Relaxed structures: Pd6SnTe2

Films of Pd6SnTe2 with (10-10) faces were cut to different thicknesses. Each has the bulk's composition, and bare surfaces. Indices refer to the conventional cell of the ordered crystal (P-62m). The in-plane lattice was held at the bulk's, and all atoms relaxed.

The (10-10) surface of Pd6SnTe2 (P-62m), 6.4 Å film, relaxed in PBEsol:
9
Lattice="7.4751 0 0 0 3.1917 0 0 0 17.7552" pbc="T T F"
Pd 2.31 0 6.706
Te 0.057 1.596 6.665
Pd 4.817 1.596 7.054
Sn 3.786 0 8.878
Pd 6.572 0 8.878
Pd 1.438 1.596 8.878
Pd 4.817 1.596 10.701
Pd 2.31 0 11.049
Te 0.057 1.596 11.09

The (10-10) surface of Pd6SnTe2 (P-62m), 12.9 Å film, relaxed in PBEsol:
18
Lattice="7.4751 0 0 0 3.1917 0 0 0 24.1841" pbc="T T F"
Pd 2.282 0.001 6.69
Te 0.05 1.596 6.65
Pd 4.778 1.596 7.038
Pd 6.547 0.001 8.781
Sn 3.757 0.001 8.858
Pd 1.493 1.596 8.919
Pd 4.869 1.596 10.743
Te 0.006 1.593 11.032
Pd 2.38 3.19 11.234
Pd 6.118 3.19 12.95
Te 3.744 1.593 13.152
Pd 1.132 1.596 13.441
Sn 0.02 0.001 15.326
Pd 5.23 1.596 15.266
Pd 2.809 0.001 15.403
Pd 1.041 1.596 17.146
Pd 6.019 0.001 17.494
Te 3.787 1.596 17.534

The (10-10) surface of Pd6SnTe2 (P-62m), 19.3 Å film, relaxed in PBEsol:
27
Lattice="7.4751 0 0 0 3.1917 0 0 0 30.613" pbc="T T F"
Te 0.057 1.596 6.621
Pd 2.284 0 6.665
Pd 4.781 1.596 7.015
Sn 3.753 0 8.837
Pd 6.545 0 8.753
Pd 1.494 1.596 8.897
Pd 4.856 1.596 10.723
Te 7.467 1.597 10.999
Pd 2.377 0 11.223
Pd 6.103 0 12.939
Te 3.742 1.596 13.142
Pd 1.109 1.595 13.406
Pd 2.753 0 15.307
Pd 5.281 1.595 15.307
Sn 0.007 3.191 15.307
Pd 1.109 1.595 17.207
Te 3.742 1.596 17.471
Pd 6.103 0 17.674
Pd 2.377 0 19.39
Te 7.467 1.597 19.614
Pd 4.856 1.596 19.89
Pd 1.494 1.596 21.716
Sn 3.753 0 21.776
Pd 6.545 0 21.86
Pd 4.781 1.596 23.598
Pd 2.284 0 23.948
Te 0.057 1.596 23.992
